Relaxed structures: Na6PbO5

In Na6PbO5, every Na atom was replaced by Li, Cu, Rb or Ag. Each began in the structure of Na6PbO5, and the atoms and the lattice relaxed within its symmetry.

Na6PbO5 (I4mm), relaxed in r2SCAN (VASP):
{"group": "I4mm", "cell": {"a": 7.705, "c": 5.52}, "sites": [["Na", "4b", 0, 0.5, 0.3054], ["Na", "8c", 0.1995, 0.1995, 0.4035], ["O", "2a", 0, 0, 0.5789], ["O", "8d", 0, 0.2731, 0.0658], ["Pb", "2a", 0, 0, 0.9631]]}

Na6PbO5 (I4mm), relaxed in WC (SIESTA):
{"group": "I4mm", "cell": {"a": 7.778, "c": 5.582}, "sites": [["Na", "4b", 0, 0.5, 0.3058], ["Na", "8c", 0.1986, 0.1986, 0.4038], ["O", "2a", 0, 0, 0.5756], ["O", "8d", 0, 0.274, 0.0668], ["Pb", "2a", 0, 0, 0.9603]]}

Li6PbO5 (I4mm), unstable to distortion according to a learned potential, relaxed in WC (SIESTA):
{"group": "I4mm", "cell": {"a": 7.021, "c": 4.979}, "sites": [["Li", "4b", 0, 0.5, 0.3278], ["Li", "8c", 0.1932, 0.1932, 0.3916], ["O", "2a", 0, 0, 0.5238], ["O", "8d", 0, 0.2943, 0.0831], ["Pb", "2a", 0, 0, 0.952]]}

Cu6PbO5 (I4mm), unstable to distortion according to a learned potential, relaxed in WC (SIESTA):
{"group": "I4mm", "cell": {"a": 6.744, "c": 6.264}, "sites": [["Cu", "4b", 0, 0.5, 0.2164], ["Cu", "8c", 0.1958, 0.1958, 0.4926], ["O", "2a", 0, 0, 0.5923], ["O", "8d", 0, 0.3082, 0.9635], ["Pb", "2a", 0, 0, 0.1205]]}

Rb6PbO5 (I4mm), relaxed in WC (SIESTA):
{"group": "I4mm", "cell": {"a": 8.773, "c": 6.506}, "sites": [["O", "2a", 0, 0, 0.6343], ["O", "8d", 0, 0.2513, 0.0548], ["Pb", "2a", 0, 0, 0.9656], ["Rb", "4b", 0, 0.5, 0.2746], ["Rb", "8c", 0.1964, 0.1964, 0.4154]]}

Ag6PbO5 (I4mm), unstable to distortion according to a learned potential, relaxed in r2SCAN (VASP) (doubtful: it relaxed to a cell whose proportions differ from the given one's by over 8%):
{"group": "I4mm", "cell": {"a": 7.793, "c": 6.019}, "sites": [["Ag", "4b", 0, 0.5, 0.2553], ["Ag", "8c", 0.1983, 0.1983, 0.4922], ["O", "2a", 0, 0, 0.5831], ["O", "8d", 0, 0.2709, 0.0039], ["Pb", "2a", 0, 0, 0.9518]]}

Ag6PbO5 (I4mm), held on the lattice of Na6PbO5, relaxed in PBE (VASP):
{"group": "I4mm", "cell": {"a": 7.825, "c": 5.635}, "sites": [["Ag", "4b", 0, 0.5, 0.2738], ["Ag", "8c", 0.1987, 0.1987, 0.4686], ["O", "2a", 0, 0, 0.56], ["O", "8d", 0, 0.2669, 0.024], ["Pb", "2a", 0, 0, 0.9519]]}

Ag6PbO5 (I4mm), held on the lattice of Na6PbO5, relaxed in WC (SIESTA):
{"group": "I4mm", "cell": {"a": 7.778, "c": 5.583}, "sites": [["Ag", "4b", 0, 0.5, 0.298], ["Ag", "8c", 0.2002, 0.2002, 0.4389], ["O", "2a", 0, 0, 0.5439], ["O", "8d", 0, 0.266, 0.0499], ["Pb", "2a", 0, 0, 0.9351]]}
